Relaxed structures: MnFeNi2P2

Biaxial strain was applied to MnFeNi2P2 in the (001) plane. Positive strain is tensile. Indices refer to the conventional cell of the ordered crystal (Pmn21). The atoms and the rest of the lattice relaxed, so that the only stress is the imposed one.

MnFeNi2P2 (Pmn21), -1% biaxial strain in the (001) plane, spin-polarized, relaxed in PBEsol (Quantum ESPRESSO):
{"group": "Pmn2_1", "cell": {"a": 3.433, "b": 5.481, "c": 6.718}, "sites": [["Fe", "2a", 0, 0.7232, 0.6647], ["Mn", "2a", 0, 0.2184, 0.8316], ["Ni", "2a", 0, 0.1104, 0.4356], ["Ni", "2a", 0, 0.6088, 0.0663], ["P", "2a", 0, 0.0091, 0.1242], ["P", "2a", 0, 0.5045, 0.3776]]}

MnFeNi2P2 (Pmn21), +1% biaxial strain in the (001) plane, spin-polarized, relaxed in PBEsol (Quantum ESPRESSO):
{"group": "Pmn2_1", "cell": {"a": 3.503, "b": 5.592, "c": 6.602}, "sites": [["Fe", "2a", 0, 0.7236, 0.6623], ["Mn", "2a", 0, 0.2184, 0.8337], ["Ni", "2a", 0, 0.1117, 0.436], ["Ni", "2a", 0, 0.6102, 0.0658], ["P", "2a", 0, 0.0064, 0.1227], ["P", "2a", 0, 0.5023, 0.3794]]}

MnFeNi2P2 (Pmn21), +2% biaxial strain in the (001) plane, spin-polarized, relaxed in PBEsol (Quantum ESPRESSO):
{"group": "Pmn2_1", "cell": {"a": 3.537, "b": 5.647, "c": 6.549}, "sites": [["Fe", "2a", 0, 0.7233, 0.6611], ["Mn", "2a", 0, 0.2186, 0.8347], ["Ni", "2a", 0, 0.1121, 0.4362], ["Ni", "2a", 0, 0.6109, 0.0656], ["P", "2a", 0, 0.0047, 0.1221], ["P", "2a", 0, 0.5007, 0.3802]]}

MnFeNi2P2 (Pmn21), +2% biaxial strain in the (001) plane, other dimensions held, spin-polarized, relaxed in PBEsol (Quantum ESPRESSO):
{"group": "Pmn2_1", "cell": {"a": 3.537, "b": 5.647, "c": 6.657}, "sites": [["Fe", "2a", 0, 0.7244, 0.6599], ["Mn", "2a", 0, 0.2178, 0.8351], ["Ni", "2a", 0, 0.113, 0.435], ["Ni", "2a", 0, 0.6109, 0.0673], ["P", "2a", 0, 0.0056, 0.1224], ["P", "2a", 0, 0.5016, 0.3803]]}
